Relaxed structures: Rb2NaInI4

In Rb2NaInI4, one I atom in 16 (next to 2 In, 1 Na and 3 Rb) was replaced by S, Br or Te. All runs used one cell of 32 atoms, in which the atoms and the lattice relaxed.

Rb2NaInI4 (P2/m), relaxed in HSE06:
{"group": "P2/m", "cell": {"a": 8.716, "b": 5.023, "c": 8.753, "beta": 109.22}, "sites": [["I", "2m", 0.2771, 0, 0.769], ["I", "2n", 0.2721, 0.5, 0.2446], ["In", "1g", 0.5, 0, 0.5], ["Na", "1e", 0.5, 0.5, 0], ["Rb", "1a", 0, 0, 0], ["Rb", "1f", 0, 0.5, 0.5]]}

Rb2NaInI4 (P2/m), relaxed in PBEsol:
{"group": "P2/m", "cell": {"a": 8.53, "b": 4.907, "c": 8.57, "beta": 109.19}, "sites": [["I", "2m", 0.279, 0, 0.7686], ["I", "2n", 0.274, 0.5, 0.2472], ["In", "1g", 0.5, 0, 0.5], ["Na", "1e", 0.5, 0.5, 0], ["Rb", "1a", 0, 0, 0], ["Rb", "1f", 0, 0.5, 0.5]]}

Rb2NaInI4 (P2/m), relaxed in r2SCAN0:
{"group": "P2/m", "cell": {"a": 8.653, "b": 4.98, "c": 8.704, "beta": 109.15}, "sites": [["I", "2m", 0.2772, 0, 0.7698], ["I", "2n", 0.2715, 0.5, 0.2439], ["In", "1g", 0.5, 0, 0.5], ["Na", "1e", 0.5, 0.5, 0], ["Rb", "1a", 0, 0, 0], ["Rb", "1f", 0, 0.5, 0.5]]}

S substituting for I (next to 2 In, 1 Na and 3 Rb) in Rb2NaInI4 (P2/m), 1 in 16, spin-polarized, relaxed in HSE06:
32
Lattice="5.7828 0 8.1323 -8.665 9.9562 0.0144 -8.665 -9.9562 0.0144" pbc="T T T"
Na -4.41 2.489 0.022
Rb -8.635 -9.803 0.088
Rb -8.635 -5.131 0.088
Na -13.306 2.489 0.376
I -3.108 -5.016 1.949
I -3.055 0.02 1.883
I -3.055 4.958 1.883
I -7.022 -2.539 1.973
I -11.773 0.038 1.963
I -6.996 2.489 1.988
I -7.022 7.517 1.973
S -6.836 -7.467 2.388
In -5.963 -9.563 3.731
In -5.963 -5.371 3.731
Rb -1.324 2.489 4.02
Rb -10.113 -2.459 4.132
Rb -1.448 -2.519 4.117
In -5.736 -0.052 4.139
Rb -10.001 2.489 4.077
In -5.736 5.03 4.139
I -4.588 -7.467 5.916
I -4.431 2.489 6.05
I -8.411 -5 6.219
I -4.522 -2.588 6.178
I 0.254 0.022 6.205
I -4.522 7.566 6.178
I -8.47 0.053 6.372
I -8.47 4.925 6.372
Na -7.171 -2.528 8.116
Na 1.494 -2.45 8.101
Rb -2.89 -0.021 8.107
Rb -2.89 4.999 8.107

S substituting for I (next to 2 In, 1 Na and 3 Rb) in Rb2NaInI4 (P2/m), 1 in 16, spin-polarized, relaxed in PBEsol:
32
Lattice="5.6679 0 7.9408 -8.4848 9.7254 0.0083 -8.4848 -9.7254 0.0083" pbc="T T T"
Na -4.279 2.431 0.017
Rb -8.418 -9.523 0.123
Rb -8.418 -5.065 0.123
Na -13.031 2.431 0.344
I -3.005 0.012 1.846
I -3.005 4.851 1.846
I -3.055 -4.88 1.901
I -6.857 -2.47 1.934
I -11.54 0.017 1.909
I -6.841 2.431 1.948
I -6.857 7.332 1.934
S -6.74 -7.294 2.305
In -5.848 -9.386 3.667
In -5.848 -5.202 3.667
Rb -1.295 2.431 3.923
Rb -1.404 -2.462 4.013
Rb -9.889 -2.401 4.022
In -5.617 -0.055 4.026
Rb -9.806 2.431 3.97
In -5.617 4.918 4.026
I -4.501 -7.294 5.784
I -4.398 2.431 5.921
I -4.434 -2.602 5.974
I -4.434 7.465 5.974
I -8.216 -4.88 6.064
I 0.268 0.017 6.056
I -8.264 0.042 6.192
I -8.264 4.821 6.192
Na -7.007 -2.457 7.924
Na 1.478 -2.406 7.916
Rb -2.842 -0.041 7.889
Rb -2.842 4.904 7.889

S substituting for I (next to 2 In, 1 Na and 3 Rb) in Rb2NaInI4 (P2/m), 1 in 16, spin-polarized, relaxed in r2SCAN:
32
Lattice="5.756 0 8.0849 -8.6137 9.8868 0.0065 -8.6137 -9.8868 0.0065" pbc="T T T"
Na -4.363 2.472 0.012
Rb -8.566 -9.69 0.106
Rb -8.566 -5.14 0.106
Na -13.2 2.472 0.323
I -3.093 -4.977 1.932
I -6.976 -2.518 1.946
I -11.707 0.033 1.938
I -3.041 0.017 1.873
I -3.041 4.926 1.873
I -6.976 7.461 1.946
I -6.946 2.472 1.972
S -6.813 -7.415 2.335
In -5.935 -9.505 3.693
In -5.935 -5.326 3.693
Rb -9.938 2.472 4.044
Rb -1.322 2.472 3.996
Rb -1.429 -2.502 4.088
Rb -10.042 -2.441 4.094
In -5.7 -0.065 4.11
In -5.7 5.008 4.11
I -4.563 -7.415 5.878
I -4.449 2.472 6.033
I -4.484 -2.603 6.133
I -4.484 7.546 6.133
I -8.357 -4.967 6.176
I 0.257 0.024 6.169
I -8.406 0.044 6.32
I -8.406 4.9 6.32
Rb -2.872 -0.024 8.049
Rb -2.872 4.968 8.049
Na -7.117 -2.509 8.062
Na 1.497 -2.434 8.055

S substituting for I (next to 2 In, 1 Na and 3 Rb) in Rb2NaInI4 (P2/m), 1 in 16, spin-polarized, relaxed in r2SCAN0:
32
Lattice="5.7407 0 8.0729 -8.5966 9.882 0.0106 -8.5966 -9.882 0.0106" pbc="T T T"
Na -4.368 2.47 0.016
Rb -8.557 -9.695 0.1
Rb -8.557 -5.128 0.1
Na -13.141 2.47 0.314
I -3.079 -4.976 1.932
I -6.971 -2.512 1.932
I -11.676 0.035 1.942
I -3.029 0.022 1.873
I -3.029 4.919 1.873
I -6.971 7.453 1.932
I -6.937 2.47 1.964
S -6.777 -7.411 2.364
In -5.915 -9.494 3.692
In -5.915 -5.329 3.692
Rb -9.917 2.47 4.043
Rb -1.329 2.47 4.006
Rb -1.426 -2.501 4.085
Rb -10.023 -2.44 4.096
In -5.696 -0.07 4.103
In -5.696 5.011 4.103
I -4.554 -7.411 5.864
I -4.452 2.47 6.039
I -4.477 -2.597 6.135
I -4.477 7.538 6.135
I -8.349 -4.967 6.177
I 0.247 0.026 6.167
I -8.4 0.047 6.324
I -8.4 4.894 6.324
Na 1.486 -2.428 8.045
Rb -2.872 -0.022 8.039
Rb -2.872 4.963 8.039
Na -7.111 -2.513 8.056

Br substituting for I (next to 2 In, 1 Na and 3 Rb) in Rb2NaInI4 (P2/m), 1 in 16, relaxed in HSE06:
32
Lattice="5.8044 0 8.2371 -8.6923 9.9903 0.011 -8.6923 -9.9903 0.011" pbc="T T T"
Na -4.353 2.498 0.022
Rb -8.64 -9.914 0.072
Rb -8.64 -5.071 0.072
Na -13.258 2.498 0.185
I -3.099 -5.011 1.912
I -11.791 0.016 1.923
I -3.056 0.002 1.915
I -3.056 4.993 1.915
Br -7.076 -7.493 1.951
I -7.04 -2.489 2.021
I -7.042 2.498 2.017
I -7.04 7.484 2.021
In -5.829 -9.941 4.088
In -5.829 -5.045 4.088
Rb -10.134 -2.473 4.149
Rb -1.442 -2.522 4.138
In -5.764 0.013 4.137
Rb -10.12 2.498 4.14
Rb -1.312 2.498 4.058
In -5.764 4.983 4.137
I -4.454 2.498 6.145
I -4.545 -7.493 6.226
I -4.55 -2.597 6.21
I -4.55 7.592 6.21
I -8.506 -4.989 6.362
I -8.485 0.021 6.382
I 0.186 -0.006 6.351
I -8.485 4.974 6.382
Na -7.229 -2.524 8.248
Na 1.463 -2.471 8.237
Rb -2.92 -0.016 8.217
Rb -2.92 5.011 8.217

Br substituting for I (next to 2 In, 1 Na and 3 Rb) in Rb2NaInI4 (P2/m), 1 in 16, relaxed in PBEsol:
32
Lattice="5.6809 0 8.0657 -8.5013 9.7672 0.0065 -8.5013 -9.7672 0.0065" pbc="T T T"
Na -4.256 2.442 0.022
Rb -8.444 -9.691 0.069
Rb -8.444 -4.96 0.069
Na -12.896 2.442 0.127
Br -6.906 -7.325 1.935
I -3.044 -4.892 1.878
I -11.546 0.008 1.885
I -3.001 0.004 1.88
I -3.001 4.88 1.88
I -6.871 -2.43 1.995
I -6.88 2.442 1.991
I -6.871 7.313 1.995
In -5.715 -9.693 3.981
In -5.715 -4.958 3.981
In -5.638 0.001 4.048
Rb -9.897 2.442 4.047
Rb -1.29 2.442 3.982
In -5.638 4.882 4.048
Rb -1.407 -2.463 4.051
Rb -9.908 -2.421 4.058
I -4.412 2.442 6.039
I -4.45 -7.325 6.077
I -4.461 -2.554 6.05
I -4.461 7.438 6.05
I -8.305 -4.88 6.224
I -8.275 0.014 6.231
I 0.196 -0.004 6.218
I -8.275 4.87 6.231
Rb -2.856 -0.025 8.042
Rb -2.856 4.908 8.042
Na -7.061 -2.465 8.071
Na 1.44 -2.418 8.065

Br substituting for I (next to 2 In, 1 Na and 3 Rb) in Rb2NaInI4 (P2/m), 1 in 16, relaxed in r2SCAN:
32
Lattice="5.7692 0 8.2029 -8.6336 9.9156 0.0068 -8.6336 -9.9156 0.0068" pbc="T T T"
Na -4.326 2.479 0.021
Rb -8.577 -9.838 0.069
Rb -8.577 -5.036 0.069
Na -13.129 2.479 0.146
Br -7.012 -7.437 1.925
I -3.085 -4.969 1.905
I -11.719 0.011 1.912
I -3.035 0.005 1.906
I -3.035 4.953 1.906
I -6.988 -2.468 2.011
I -6.998 2.479 2.006
I -6.988 7.426 2.011
Rb -1.285 2.479 4.038
In -5.8 -9.849 4.056
In -5.8 -5.025 4.056
Rb -10.061 -2.458 4.129
Rb -1.427 -2.5 4.122
In -5.724 0.009 4.114
Rb -10.051 2.479 4.12
In -5.724 4.948 4.114
I -4.446 2.479 6.132
I -4.513 -7.437 6.196
I -4.522 -2.593 6.172
I -4.522 7.55 6.172
I -8.448 -4.954 6.344
I -8.417 0.015 6.349
I 0.186 -0.004 6.337
I -8.417 4.943 6.349
Na -7.175 -2.504 8.211
Na 1.459 -2.454 8.204
Rb -2.906 -0.024 8.179
Rb -2.906 4.982 8.179

Br substituting for I (next to 2 In, 1 Na and 3 Rb) in Rb2NaInI4 (P2/m), 1 in 16, relaxed in r2SCAN0:
32
Lattice="5.7612 0 8.1948 -8.6228 9.9043 0.0075 -8.6228 -9.9043 0.0075" pbc="T T T"
Na -4.32 2.476 0.022
Rb -8.568 -9.827 0.069
Rb -8.568 -5.03 0.069
Na -13.121 2.476 0.151
Br -7.009 -7.428 1.916
I -3.075 -4.963 1.902
I -11.698 0.011 1.909
I -3.027 0.005 1.902
I -3.027 4.947 1.902
I -6.984 -2.466 2.003
I -6.994 2.476 1.998
I -6.984 7.418 2.003
Rb -1.285 2.476 4.035
In -5.791 -9.84 4.055
In -5.791 -5.016 4.055
Rb -10.048 -2.455 4.125
Rb -1.426 -2.497 4.118
In -5.717 0.01 4.11
Rb -10.038 2.476 4.117
In -5.717 4.942 4.11
I -4.432 2.476 6.13
I -4.503 -7.428 6.199
I -4.512 -2.59 6.174
I -4.512 7.542 6.174
I -8.442 -4.947 6.341
I -8.413 0.015 6.346
I 0.18 -0.005 6.333
I -8.413 4.937 6.346
Na -7.167 -2.503 8.203
Na 1.456 -2.45 8.196
Rb -2.902 -0.024 8.172
Rb -2.902 4.976 8.172

Te substituting for I (next to 2 In, 1 Na and 3 Rb) in Rb2NaInI4 (P2/m), 1 in 16, spin-polarized, relaxed in HSE06:
32
Lattice="5.8236 0 8.1778 -8.7075 10.0146 0.0016 -8.7075 -10.0146 0.0016" pbc="T T T"
Rb -8.709 -9.928 0.009
Rb -8.709 -5.094 0.009
Na -4.412 2.504 0.014
Na -13.107 2.504 0.118
I -3.076 -4.985 1.945
I -11.784 -0.022 1.947
I -3.083 0.02 1.877
I -3.083 4.987 1.877
I -7.046 -2.546 1.984
I -7.039 2.504 1.984
I -7.046 7.553 1.984
Te -6.897 -7.511 2.304
In -5.875 -9.82 3.928
In -5.875 -5.202 3.928
Rb -10.147 -2.516 4.109
Rb -1.44 -2.491 4.107
In -5.795 -0.044 4.117
Rb -10.084 2.504 4.069
Rb -1.475 2.504 4.121
In -5.795 5.052 4.117
I -4.597 -7.511 5.984
I -4.546 -2.552 6.176
I -4.585 2.504 6.208
I -4.546 7.56 6.176
I -8.458 -5.022 6.261
I -8.512 0.002 6.318
I 0.249 0.015 6.26
I -8.512 5.006 6.318
Na -7.21 -2.521 8.163
Na 1.497 -2.486 8.161
Rb -2.882 -0.026 8.163
Rb -2.882 5.033 8.163

Te substituting for I (next to 2 In, 1 Na and 3 Rb) in Rb2NaInI4 (P2/m), 1 in 16, spin-polarized, relaxed in PBEsol:
32
Lattice="5.7116 0 7.9952 -8.5313 9.788 -0.0046 -8.5313 -9.788 -0.0046" pbc="T T T"
Rb -8.52 -9.682 0.018
Rb -8.52 -5 0.018
Na -4.286 2.447 -0.002
Na -12.872 2.447 0.107
I -3.039 0.013 1.837
I -3.039 4.881 1.837
I -3.03 -4.866 1.902
I -11.561 -0.028 1.897
I -6.887 -2.485 1.958
I -6.883 2.447 1.952
I -6.887 7.379 1.958
Te -6.782 -7.341 2.246
In -5.757 -9.641 3.845
In -5.757 -5.041 3.845
Rb -9.934 -2.462 4.005
Rb -1.403 -2.432 4.01
In -5.674 -0.032 4.014
Rb -9.888 2.447 3.973
Rb -1.445 2.447 4.026
In -5.674 4.926 4.014
I -4.516 -7.341 5.838
I -4.457 -2.519 6
I -4.457 7.413 6
I -8.259 -4.903 6.106
I 0.272 0.009 6.111
I -4.512 2.447 6.054
I -8.315 -0.004 6.158
I -8.315 4.898 6.158
Na -7.055 -2.457 7.975
Na 1.476 -2.437 7.98
Rb -2.82 -0.032 7.967
Rb -2.82 4.926 7.967

Te substituting for I (next to 2 In, 1 Na and 3 Rb) in Rb2NaInI4 (P2/m), 1 in 16, spin-polarized, relaxed in r2SCAN:
32
Lattice="5.7999 0 8.1376 -8.662 9.9467 -0.0055 -8.662 -9.9467 -0.0055" pbc="T T T"
Rb -8.662 -9.851 0.006
Rb -8.662 -5.069 0.006
Na -4.371 2.487 0.002
Na -13.039 2.487 0.096
I -3.062 -4.955 1.929
I -11.724 -0.019 1.924
I -3.072 0.015 1.862
I -3.072 4.959 1.862
I -7.003 -2.529 1.969
I -6.99 2.487 1.971
I -7.003 7.502 1.969
Te -6.883 -7.46 2.271
In -5.851 -9.754 3.889
In -5.851 -5.166 3.889
Rb -10.025 2.487 4.043
Rb -10.09 -2.501 4.077
Rb -1.428 -2.472 4.083
In -5.759 -0.047 4.094
Rb -1.481 2.487 4.101
In -5.759 5.021 4.094
I -4.571 -7.46 5.951
I -4.513 -2.532 6.144
I -4.513 7.505 6.144
I -8.404 -4.989 6.219
I 0.258 0.016 6.225
I -4.57 2.487 6.178
I -8.456 -0.003 6.278
I -8.456 4.976 6.278
Na -7.163 -2.501 8.114
Na 1.499 -2.473 8.119
Rb -2.855 -0.022 8.119
Rb -2.855 4.995 8.119

Te substituting for I (next to 2 In, 1 Na and 3 Rb) in Rb2NaInI4 (P2/m), 1 in 16, spin-polarized, relaxed in r2SCAN0:
32
Lattice="5.7856 0 8.1266 -8.6477 9.9366 -0.0004 -8.6477 -9.9366 -0.0004" pbc="T T T"
Rb -8.65 -9.844 0.007
Rb -8.65 -5.061 0.007
Na -4.371 2.484 0.009
Na -13.002 2.484 0.1
I -3.052 -4.95 1.926
I -11.699 -0.018 1.926
I -3.059 0.019 1.861
I -3.059 4.95 1.861
I -6.999 -2.522 1.959
I -6.987 2.484 1.963
I -6.999 7.49 1.959
Te -6.86 -7.452 2.293
In -5.84 -9.741 3.896
In -5.84 -5.164 3.896
Rb -10.009 2.484 4.042
Rb -10.074 -2.496 4.08
Rb -1.427 -2.472 4.08
In -5.755 -0.05 4.089
Rb -1.483 2.484 4.105
In -5.755 5.018 4.089
I -4.564 -7.452 5.945
I -4.508 -2.531 6.143
I -4.508 7.499 6.143
I -8.4 -4.985 6.222
I 0.247 0.017 6.223
I -4.561 2.484 6.179
I -8.452 0.002 6.285
I -8.452 4.966 6.285
Na -7.159 -2.499 8.111
Na 1.489 -2.469 8.112
Rb -2.858 -0.022 8.109
Rb -2.858 4.991 8.109
